Relaxed structures: PbSnCdS3

In PbSnCdS3, every S atom was replaced by Se or Te. Each began in the structure of PbSnCdS3, and the atoms and the lattice relaxed within its symmetry.

PbSnCdSe3 (I4mm), held on the lattice of PbSnCdS3, relaxed in PBEsol (VASP):
{"group": "I4mm", "cell": {"a": 4.068, "c": 16.954}, "sites": [["Cd", "2a", 0, 0, 0.0008], ["Pb", "2a", 0, 0, 0.6662], ["Se", "2a", 0, 0, 0.1599], ["Se", "2a", 0, 0, 0.497], ["Se", "2a", 0, 0, 0.8406], ["Sn", "2a", 0, 0, 0.3354]]}
